Relaxed structures: Ta2NbN3

In Ta2NbN3, every Nb atom was replaced by V, Mo, Ru or W. Each began in the structure of Ta2NbN3, and the atoms and the lattice relaxed within its symmetry.

Ta2VN3 (P3), relaxed in r2SCAN (VASP):
{"group": "P3", "cell": {"a": 5.124, "c": 5.697}, "sites": [["N", "3d", 0.3798, 0.0026, 0.0036], ["N", "3d", 0.3938, 0.0029, 0.4967], ["Ta", "1a", 0, 0, 0.5019], ["Ta", "1b", "1/3", "2/3", 0.2475], ["Ta", "1b", "1/3", "2/3", 0.7523], ["Ta", "1c", "2/3", "1/3", 0.754], ["V", "1a", 0, 0, 0.9951], ["V", "1c", "2/3", "1/3", 0.2482]]}

Ta2VN3 (P3), relaxed in PBEsol (Quantum ESPRESSO):
{"group": "P3", "cell": {"a": 5.088, "c": 5.658}, "sites": [["N", "3d", 0.3813, 0.0036, 0.0042], ["N", "3d", 0.3957, 0.0039, 0.496], ["Ta", "1a", 0, 0, 0.5003], ["Ta", "1b", "1/3", "2/3", 0.2475], ["Ta", "1b", "1/3", "2/3", 0.7522], ["Ta", "1c", "2/3", "1/3", 0.7539], ["V", "1a", 0, 0, 0.997], ["V", "1c", "2/3", "1/3", 0.2484]]}

Ta2MoN3 (P3), relaxed in PBEsol (Quantum ESPRESSO):
{"group": "P3", "cell": {"a": 5.149, "c": 5.755}, "sites": [["Mo", "1a", 0, 0, 0.0025], ["Mo", "1c", "2/3", "1/3", 0.2506], ["N", "3d", 0.0004, 0.3884, 0.0012], ["N", "3d", 0.0006, 0.392, 0.4986], ["Ta", "1a", 0, 0, 0.4975], ["Ta", "1b", "1/3", "2/3", 0.2481], ["Ta", "1b", "1/3", "2/3", 0.7508], ["Ta", "1c", "2/3", "1/3", 0.7512]]}

Ta2RuN3 (P3), unstable to distortion according to a learned potential, relaxed in PBEsol (Quantum ESPRESSO):
{"group": "P3", "cell": {"a": 5.144, "c": 5.789}, "sites": [["N", "3d", 0.0043, 0.3841, 0.0065], ["N", "3d", 0.006, 0.3922, 0.502], ["Ru", "1a", 0, 0, 0.9127], ["Ru", "1c", "2/3", "1/3", 0.2746], ["Ta", "1a", 0, 0, 0.502], ["Ta", "1b", "1/3", "2/3", 0.2538], ["Ta", "1b", "1/3", "2/3", 0.7629], ["Ta", "1c", "2/3", "1/3", 0.7685]]}

Ta2VN3 (P3), held on the lattice of Ta2NbN3, relaxed in r2SCAN (VASP):
{"group": "P3", "cell": {"a": 5.216, "c": 5.819}, "sites": [["N", "3d", 0.378, 0.0009, 0.0022], ["N", "3d", 0.39, 0.0012, 0.4981], ["Ta", "1a", 0, 0, 0.5045], ["Ta", "1b", "1/3", "2/3", 0.2474], ["Ta", "1b", "1/3", "2/3", 0.7524], ["Ta", "1c", "2/3", "1/3", 0.7542], ["V", "1a", 0, 0, 0.9928], ["V", "1c", "2/3", "1/3", 0.248]]}

Ta2VN3 (P3), held on the lattice of Ta2NbN3, relaxed in PBEsol (Quantum ESPRESSO):
{"group": "P3", "cell": {"a": 5.184, "c": 5.78}, "sites": [["N", "3d", 0.3796, 0.0021, 0.0029], ["N", "3d", 0.3921, 0.0024, 0.4973], ["Ta", "1a", 0, 0, 0.5021], ["Ta", "1b", "1/3", "2/3", 0.2474], ["Ta", "1b", "1/3", "2/3", 0.7523], ["Ta", "1c", "2/3", "1/3", 0.754], ["V", "1a", 0, 0, 0.9954], ["V", "1c", "2/3", "1/3", 0.2483]]}
